Crystal record: Sc6Pt4AlGa (C2/m)

Sc6Pt4AlGa was derived from Sc3Pt2Al (Immm) by replacing 50% of the Al by Ga in an ordered pattern.

How was it computed?
We optimised the atoms and lattice with plane-wave r2SCAN in our DFT code, keeping the symmetry. For comparison we relaxed it with the hybrid HSE06 (our DFT code), PBEsol (our DFT code) and the machine-learned potential MACE-MPA-0.

Computing times, on virtual CPUs of a shared AMD EPYC server
Method | k-points | One run
r2SCAN (our DFT code) | 6×6×6 | 2.2 min on 1 CPU
PBEsol (our DFT code) | 6×6×6 | 93 s on 1 CPU
LAK (VASP) | 6×6×6 | not given
HSE06 (our DFT code) | 6×6×6 | 72 s on 8 CPUs
MACE-MPA-0 | n/a | under 1 s on 1 CPU
One run is the wall time to compute the 12-atom cell from scratch, at fixed geometry with those k-points, plus any analysis of its bands, orbitals and charges, which differs between methods.

HSE06 tends to make a metal's bands too wide and its moments too large, so a GGA is often nearer to measurement. The density of states is a broadened average over interpolated bands, and can be 20% or more from the value at the Fermi level itself.

Where are the atoms?
The crystal is monoclinic (C2/m). Its primitive cell in fractional coordinates:
a, b, c = 5.627, 5.627, 7.807 Å; α, β, γ = 111.12°, 85.75°, 101.86°
Ga 0.5 0 0
Al 0 0.5 0
Sc 0 0 0
Sc 0.5 0.5 0
Sc 0.2505 0.5763 0.6474
Sc 0.7495 0.0711 0.6474
Sc 0.2505 0.9289 0.3526
Sc 0.7495 0.4237 0.3526
Pt 0.246 0.3934 0.2758
Pt 0.754 0.8824 0.2758
Pt 0.246 0.1176 0.7242
Pt 0.754 0.6066 0.7242

What does the calculation predict?
Property | r2SCAN | HSE06 | PBEsol | MACE-MPA-0
Formation energy (eV/atom) | −1.128 | −1.168 | −1.026 | −1.039
Volume per atom (Å³) | 18.81 | 18.87 | 18.37 | 19.09
Bulk modulus (GPa) | n/a | n/a | 118 | 110
Density of states within 0.4 eV of E_F (states/eV per atom) | 0.55 | 0.46 | 0.59 | n/a
Shear modulus (GPa) | n/a | n/a | 38 | 39
Debye temperature from elasticity (K) | n/a | n/a | 267 | 272

It has no band gap in r2SCAN. It has none in HSE06 either.

What is known of its stability?
At 0 K, r2SCAN finds no imaginary vibration at the zone centre, though MACE-MPA-0 finds a vibration that is very soft or unstable.